Fe2PdMn (P3m1)

Fe2PdMn was derived from Fe2PdNi (P3m1; itself made from Ni by substitution) by replacing Ni by Mn.

PBEsol: plane-wave DFT (VASP), gave the structure
PET-OMat-S: machine-learned potential, relaxed for itself

Computing times, on virtual CPUs of a shared AMD EPYC server
Method | k-points | One run
PBEsol (VASP) | 16×16×4 | 3.5 min on 2 CPUs
PET-OMat-S | n/a | under 1 s on 1 CPU
One run is the wall time to compute the 4-atom cell from scratch, at fixed geometry with those k-points, plus any analysis of its bands, orbitals and charges, which differs between methods.

The formation energy's elemental references include antiferromagnetic fcc Mn. Bulk Fe2PdMn was computed with parallel spins. At its relaxed geometry under PBEsol, one antiparallel start ends about 25 meV per magnetic atom lower, so the moment, gap and stability given are not the ground state's.

The crystal is trigonal (P3m1). Its primitive cell in extended XYZ format, in Å:
4
Lattice="2.5534 0 0 -1.2767 2.2113 0 0 0 8.1063" pbc="T T T"
Fe 0 1.474 5.207
Fe 1.277 0.737 7.139
Mn 0 1.474 0.851
Pd 1.277 0.737 3.016

Formation energy (eV/atom): PET-OMat-S gives 0.098
Volume per atom (Å³): PET-OMat-S gives 12.38
Bulk modulus (GPa): PET-OMat-S gives 97

At 0 K, PET-OMat-S finds no imaginary vibration in a supercell of 64 atoms. In PBEsol it is unstable against its elements.